Computed properties of Cd4SnSiO8 (F-43m)

This crystal was derived from Mg4SnSiO8 (F-43m; itself made from Mg2SiO4 by substitution) by replacing Mg by Cd.

How was it computed?
We optimised the atoms and lattice with plane-wave PBE in VASP, keeping the symmetry. We then ran the hybrid HSE06@PBE (GPAW) on the result. For comparison we relaxed it with the machine-learned potential MACE-MPA-0 and rSCAN (GPAW).

Computing times, on virtual CPUs of a shared server
Method | k-points | One run
PBE (VASP) | 5×5×5 | not given
rSCAN (GPAW) | 5×5×5 | 14 min on 8 CPUs
HSE06@PBE (GPAW) | 3×3×3 | 3.7 min on 4 CPUs
MACE-MPA-0 | n/a | under 1 s on 1 CPU
One run is the wall time to compute the 14-atom cell from scratch, at fixed geometry with those k-points, plus any analysis of its bands, orbitals and charges, which differs between methods.

What does the calculation predict?
Property | Method and value
Band gap (eV) | PBE gives 0.43, HSE06@PBE gives 1.92, rSCAN gives 1.23
Formation energy (eV/atom) | PBE gives −1.446, MACE-MPA-0 gives −1.608
Volume per atom (Å³) | PBE gives 13.38, MACE-MPA-0 gives 13.28, rSCAN gives 12.77
Bulk modulus (GPa) | PBE gives 131, MACE-MPA-0 gives 124
Harmonic-mean electron mass (m_e) | PBE gives 0.177
Shear modulus (GPa) | PBE gives 35, MACE-MPA-0 gives 35

In PBE the gap is direct; the valence edge is mainly O p; the conduction edge is mainly Cd s and O s.

What is known of its stability?
At 0 K, PBE finds no imaginary vibration at the zone centre.

Where are the atoms?
data_Cd4SnSiO8
_symmetry_space_group_name_H-M 'F-43m'
_symmetry_Int_Tables_number 216
_cell_length_a 9.083
_cell_length_b 9.083
_cell_length_c 9.083
_cell_angle_alpha 90
_cell_angle_beta 90
_cell_angle_gamma 90
loop_
_atom_site_label
_atom_site_fract_x
_atom_site_fract_y
_atom_site_fract_z
O1 0.1075 0.1075 0.8925
O2 0.1238 0.1238 0.3762
Cd1 0.1275 0.1275 0.6275
Si1 0 0 0
Sn1 0.25 0.25 0.25

Cd has 6 O at 2.28 to 2.42 Å; Si has 4 O at 1.69 Å; Sn has 4 O at 1.99 Å.